Relaxed structures: EuRhAl4Si2

In EuRhAl4Si2, one Rh atom in 4 was replaced by Ru, Pd or Ir. All runs used one cell of 32 atoms, in which the atoms and the lattice relaxed.

EuRhAl4Si2 (P4/mmm), spin-polarized, relaxed in r2SCAN:
{"group": "P4/mmm", "cell": {"a": 4.174, "c": 8.22}, "sites": [["Al", "4i", 0, 0.5, 0.3322], ["Eu", "1a", 0, 0, 0], ["Rh", "1b", 0, 0, 0.5], ["Si", "2h", 0.5, 0.5, 0.1425]]}

Ru substituting for Rh in EuRhAl4Si2 (P4/mmm), 1 in 4, spin-polarized, relaxed in PBEsol:
{"group": "I4/mmm", "cell": {"a": 8.278, "c": 16.445}, "sites": [["Al", "16n", 0, 0.2488, 0.084], ["Al", "16n", 0, 0.25, 0.4152], ["Eu", "4d", 0, 0.5, 0.25], ["Eu", "4e", 0, 0, 0.2467], ["Rh", "2b", 0, 0, 0.5], ["Rh", "4c", 0, 0.5, 0], ["Ru", "2a", 0, 0, 0], ["Si", "16m", 0.2498, 0.2498, 0.3206]]}

Ru substituting for Rh in EuRhAl4Si2 (P4/mmm), 1 in 4, spin-polarized, relaxed in r2SCAN:
{"group": "I4/mmm", "cell": {"a": 8.337, "c": 16.499}, "sites": [["Al", "16n", 0, 0.2486, 0.0834], ["Al", "16n", 0, 0.25, 0.4158], ["Eu", "4d", 0, 0.5, 0.25], ["Eu", "4e", 0, 0, 0.2467], ["Rh", "2b", 0, 0, 0.5], ["Rh", "4c", 0, 0.5, 0], ["Ru", "2a", 0, 0, 0], ["Si", "16m", 0.2497, 0.2497, 0.3211]]}

Pd substituting for Rh in EuRhAl4Si2 (P4/mmm), 1 in 4, spin-polarized, relaxed in PBEsol:
{"group": "I4/mmm", "cell": {"a": 8.315, "c": 16.337}, "sites": [["Al", "16n", 0, 0.2495, 0.4158], ["Al", "16n", 0, 0.2533, 0.0856], ["Eu", "4d", 0, 0.5, 0.25], ["Eu", "4e", 0, 0, 0.2517], ["Pd", "2a", 0, 0, 0], ["Rh", "2b", 0, 0, 0.5], ["Rh", "4c", 0, 0.5, 0], ["Si", "16m", 0.2499, 0.2499, 0.321]]}

Pd substituting for Rh in EuRhAl4Si2 (P4/mmm), 1 in 4, spin-polarized, relaxed in r2SCAN:
{"group": "I4/mmm", "cell": {"a": 8.378, "c": 16.376}, "sites": [["Al", "16n", 0, 0.2496, 0.4164], ["Al", "16n", 0, 0.2535, 0.085], ["Eu", "4d", 0, 0.5, 0.25], ["Eu", "4e", 0, 0, 0.252], ["Pd", "2a", 0, 0, 0], ["Rh", "2b", 0, 0, 0.5], ["Rh", "4c", 0, 0.5, 0], ["Si", "16m", 0.25, 0.25, 0.3215]]}

Ir substituting for Rh in EuRhAl4Si2 (P4/mmm), 1 in 4, spin-polarized, relaxed in PBEsol:
{"group": "I4/mmm", "cell": {"a": 8.298, "c": 16.396}, "sites": [["Al", "16n", 0, 0.25, 0.4156], ["Al", "16n", 0, 0.2508, 0.0845], ["Eu", "4d", 0, 0.5, 0.25], ["Eu", "4e", 0, 0, 0.2501], ["Ir", "2a", 0, 0, 0], ["Rh", "2b", 0, 0, 0.5], ["Rh", "4c", 0, 0.5, 0], ["Si", "16m", 0.2499, 0.2499, 0.3208]]}

Ir substituting for Rh in EuRhAl4Si2 (P4/mmm), 1 in 4, spin-polarized, relaxed in r2SCAN:
{"group": "I4/mmm", "cell": {"a": 8.358, "c": 16.438}, "sites": [["Al", "16n", 0, 0.25, 0.4162], ["Al", "16n", 0, 0.2506, 0.0839], ["Eu", "4d", 0, 0.5, 0.25], ["Eu", "4e", 0, 0, 0.25], ["Ir", "2a", 0, 0, 0], ["Rh", "2b", 0, 0, 0.5], ["Rh", "4c", 0, 0.5, 0], ["Si", "16m", 0.25, 0.25, 0.3212]]}
